Relaxed structures: InGaSb2

The Ga and In atoms of InGaSb2 were arranged in different patterns on the sites that they share. All patterns used one cell of 12 atoms with 6 of these sites, and the atoms and the lattice relaxed.

InGaSb2 (Cm), Cm order with 39% unlike pairs, relaxed in LDA (VASP):
{"group": "Cm", "cell": {"a": 14.656, "b": 4.423, "c": 12.549, "beta": 115.18}, "sites": [["Ga", "2a", 0.0013, 0, 0.4999], ["Ga", "2a", 0.1686, 0.5, 0.3428], ["Ga", "2a", 0.3331, 0, 0.6569], ["In", "2a", 0.1649, 0.5, 0.8243], ["In", "2a", 0.3338, 0, 0.1764], ["In", "2a", 0.4996, 0.5, 0.0007], ["Sb", "2a", 0.0076, 0.5, 0.3867], ["Sb", "2a", 0.1643, 0, 0.2231], ["Sb", "2a", 0.169, 0, 0.6938], ["Sb", "2a", 0.3287, 0.5, 0.0424], ["Sb", "2a", 0.3375, 0.5, 0.5404], ["Sb", "2a", 0.4917, 0, 0.8626]]}

InGaSb2 (Cm), Cm order with 56% unlike pairs, relaxed in LDA (VASP):
{"group": "Cm", "cell": {"a": 14.675, "b": 4.421, "c": 12.539, "beta": 115.27}, "sites": [["Ga", "2a", 0.3324, 0, 0.658], ["Ga", "2a", 0.4966, 0.5, 0.9849], ["Ga", "2a", 0.4974, 0.5, 0.4954], ["In", "2a", 0.1636, 0.5, 0.8186], ["In", "2a", 0.1637, 0.5, 0.3272], ["In", "2a", 0.3343, 0, 0.158], ["Sb", "2a", 0.1598, 0, 0.9493], ["Sb", "2a", 0.1629, 0, 0.4621], ["Sb", "2a", 0.3374, 0.5, 0.7788], ["Sb", "2a", 0.3392, 0.5, 0.2928], ["Sb", "2a", 0.4897, 0, 0.6075], ["Sb", "2a", 0.4994, 0, 0.1038]]}

InGaSb2 (Cm), relaxed in LDA (VASP):
{"group": "Cm", "cell": {"a": 7.658, "b": 4.43, "c": 7.684, "beta": 109.34}, "sites": [["Ga", "2a", 0.0115, 0, 0.9952], ["In", "2a", 0.0107, 0.5, 0.4922], ["Sb", "2a", 0.3823, 0, 0.1071], ["Sb", "2a", 0.3913, 0.5, 0.6334]]}
